Relaxed structures: LiPt4Au2Cd

Biaxial strain was applied to LiPt4Au2Cd in the (001) plane. Positive strain is tensile. Indices refer to the conventional cell of the ordered crystal (Pmmm). On the tetragonal axes of the simpler crystal in which Li and Cd aren't told apart, (001) is of the type {001}. The atoms and the rest of the lattice relaxed, so that the only stress is the imposed one.

LiPt4Au2Cd (Pmmm), -1.2% biaxial strain in the (001) plane, relaxed in LDA (VASP):
{"group": "Pmmm", "cell": {"a": 2.741, "b": 5.444, "c": 8.165}, "sites": [["Au", "1a", 0, 0, 0], ["Au", "1e", 0, 0.5, 0], ["Cd", "1c", 0, 0, 0.5], ["Li", "1g", 0, 0.5, 0.5], ["Pt", "4v", 0.5, 0.255, 0.2565]]}

LiPt4Au2Cd (Pmmm), +1.2% biaxial strain in the (001) plane, relaxed in LDA (VASP):
{"group": "Pmmm", "cell": {"a": 2.807, "b": 5.576, "c": 7.894}, "sites": [["Au", "1a", 0, 0, 0], ["Au", "1e", 0, 0.5, 0], ["Cd", "1c", 0, 0, 0.5], ["Li", "1g", 0, 0.5, 0.5], ["Pt", "4v", 0.5, 0.2565, 0.2563]]}

LiPt4Au2Cd (Pmmm), +2.4% biaxial strain in the (001) plane, relaxed in LDA (VASP):
{"group": "Pmmm", "cell": {"a": 2.84, "b": 5.642, "c": 7.751}, "sites": [["Au", "1a", 0, 0, 0], ["Au", "1e", 0, 0.5, 0], ["Cd", "1c", 0, 0, 0.5], ["Li", "1g", 0, 0.5, 0.5], ["Pt", "4v", 0.5, 0.2574, 0.2565]]}

LiPt4Au2Cd (Pmmm), +2.4% biaxial strain in the (001) plane, other dimensions held, relaxed in LDA (VASP):
{"group": "Pmmm", "cell": {"a": 2.84, "b": 5.642, "c": 8.028}, "sites": [["Au", "1a", 0, 0, 0], ["Au", "1e", 0, 0.5, 0], ["Cd", "1c", 0, 0, 0.5], ["Li", "1g", 0, 0.5, 0.5], ["Pt", "4v", 0.5, 0.2555, 0.2539]]}
